Relaxed structures: Li2CdPb

In Li2CdPb, one Cd atom in 8 was replaced by Al, In or Hg. All runs used one cell of 32 atoms, in which the atoms and the lattice relaxed.

Al substituting for Cd in Li2CdPb (Fm-3m), 1 in 8, relaxed in r2SCAN (VASP):
{"group": "Fm-3m", "cell": {"a": 13.553}, "sites": [["Al", "4a", 0, 0, 0], ["Cd", "4b", 0, 0, 0.5], ["Cd", "24d", 0, 0.25, 0.25], ["Li", "32f", 0.1248, 0.1248, 0.1248], ["Li", "32f", 0.1252, 0.1252, 0.3748], ["Pb", "8c", 0.25, 0.25, 0.25], ["Pb", "24e", 0, 0, 0.2475]]}

Al substituting for Cd in Li2CdPb (Fm-3m), 1 in 8, relaxed in PBE (VASP):
{"group": "Fm-3m", "cell": {"a": 13.694}, "sites": [["Al", "4a", 0, 0, 0], ["Cd", "4b", 0, 0, 0.5], ["Cd", "24d", 0, 0.25, 0.25], ["Li", "32f", 0.1245, 0.1245, 0.1245], ["Li", "32f", 0.125, 0.125, 0.375], ["Pb", "8c", 0.25, 0.25, 0.25], ["Pb", "24e", 0, 0, 0.2475]]}

In substituting for Cd in Li2CdPb (Fm-3m), 1 in 8, relaxed in r2SCAN (VASP):
{"group": "Fm-3m", "cell": {"a": 13.606}, "sites": [["Cd", "4b", 0, 0, 0.5], ["Cd", "24d", 0, 0.25, 0.25], ["In", "4a", 0, 0, 0], ["Li", "32f", 0.1265, 0.1265, 0.1265], ["Li", "32f", 0.1266, 0.1266, 0.3734], ["Pb", "8c", 0.25, 0.25, 0.25], ["Pb", "24e", 0, 0, 0.2516]]}

In substituting for Cd in Li2CdPb (Fm-3m), 1 in 8, relaxed in PBE (VASP):
{"group": "Fm-3m", "cell": {"a": 13.756}, "sites": [["Cd", "4b", 0, 0, 0.5], ["Cd", "24d", 0, 0.25, 0.25], ["In", "4a", 0, 0, 0], ["Li", "32f", 0.1257, 0.1257, 0.3743], ["Li", "32f", 0.1258, 0.1258, 0.1258], ["Pb", "8c", 0.25, 0.25, 0.25], ["Pb", "24e", 0, 0, 0.2513]]}

Hg substituting for Cd in Li2CdPb (Fm-3m), 1 in 8, relaxed in r2SCAN (VASP):
{"group": "Fm-3m", "cell": {"a": 13.578}, "sites": [["Cd", "4b", 0, 0, 0.5], ["Cd", "24d", 0, 0.25, 0.25], ["Hg", "4a", 0, 0, 0], ["Li", "32f", 0.1232, 0.1232, 0.1232], ["Li", "32f", 0.1267, 0.1267, 0.3733], ["Pb", "8c", 0.25, 0.25, 0.25], ["Pb", "24e", 0, 0, 0.2544]]}

Hg substituting for Cd in Li2CdPb (Fm-3m), 1 in 8, relaxed in PBE (VASP):
{"group": "Fm-3m", "cell": {"a": 13.737}, "sites": [["Cd", "4b", 0, 0, 0.5], ["Cd", "24d", 0, 0.25, 0.25], ["Hg", "4a", 0, 0, 0], ["Li", "32f", 0.1233, 0.1233, 0.1233], ["Li", "32f", 0.1256, 0.1256, 0.3744], ["Pb", "8c", 0.25, 0.25, 0.25], ["Pb", "24e", 0, 0, 0.2538]]}
